Crystal record: LuNaSSe (R-3m)

LuNaSSe was derived from YAgSSe (R-3m) by replacing Y by Lu, then replacing Ag by Na.

Structure relaxed by r2SCAN in our DFT code. Also run on that structure: the hybrid HSE06 (our DFT code). Relaxed separately: PBEsol (our DFT code) and the machine-learned potential PET-OMAD-S.

Computing times, on virtual CPUs of a shared Intel Xeon server
Method | k-points | One run
r2SCAN (our DFT code) | 6×6×6 | 56 s on 1 CPU
PBEsol (our DFT code) | 6×6×6 | 41 s on 1 CPU
r2SCAN+D4 (our DFT code) | 6×6×6 | 1.9 min on 1 CPU
TASK (VASP) | 6×6×6 | not given
HSE06 (our DFT code) | 4×4×4 | 60 s on 2 CPUs
r2SCANh (our DFT code) | 4×4×4 | 67 s on 2 CPUs
PET-OMAD-S | n/a | under 1 s on 1 CPU
One run is the wall time to compute the 8-atom cell from scratch, at fixed geometry with those k-points, plus any analysis of its bands, orbitals and charges, which differs between methods.

The formation energy's elemental references include the S8 molecule.

data_LuNaSSe
_symmetry_space_group_name_H-M 'R-3m'
_symmetry_Int_Tables_number 166
_cell_length_a 4.433
_cell_length_b 4.433
_cell_length_c 33.334
_cell_angle_alpha 90
_cell_angle_beta 90
_cell_angle_gamma 120
loop_
_atom_site_label
_atom_site_fract_x
_atom_site_fract_y
_atom_site_fract_z
S1 0 0 0.3027
Se1 0 0 0.1052
Lu1 0 0 0.3848
Na1 0 0 0.1963

Lu has 4 S at 2.65 to 2.74 and 3 Se at 3.12 Å.

Property | Method and value
Band gap (eV) | r2SCAN gives 2.83, HSE06 gives 3.34, PBEsol gives 2.30
Formation energy (eV/atom) | r2SCAN gives −1.801, PBEsol gives −1.552, PET-OMAD-S gives −1.428
Volume per atom (Å³) | r2SCAN gives 23.64, PBEsol gives 23.11, PET-OMAD-S gives 23.25
Mean static permittivity | r2SCAN gives 12.9, PBEsol gives 13.6
Bulk modulus (GPa) | PBEsol gives 51
Harmonic-mean electron mass (m_e) | r2SCAN gives 0.792, PBEsol gives 0.695
Harmonic-mean hole mass (m_e) | r2SCAN gives 1.20, PBEsol gives 1.21
Long-wavelength refractive index | r2SCAN gives 2.31, PBEsol gives 2.48
Shear modulus (GPa) | PBEsol gives 11

In r2SCAN the gap is indirect; the valence edge is mainly Se p and S p; the conduction edge is mainly Lu d and Lu s.

At 0 K, r2SCAN finds no imaginary vibration at the zone centre, though PET-OMAD-S finds almost no stiffness against one strain.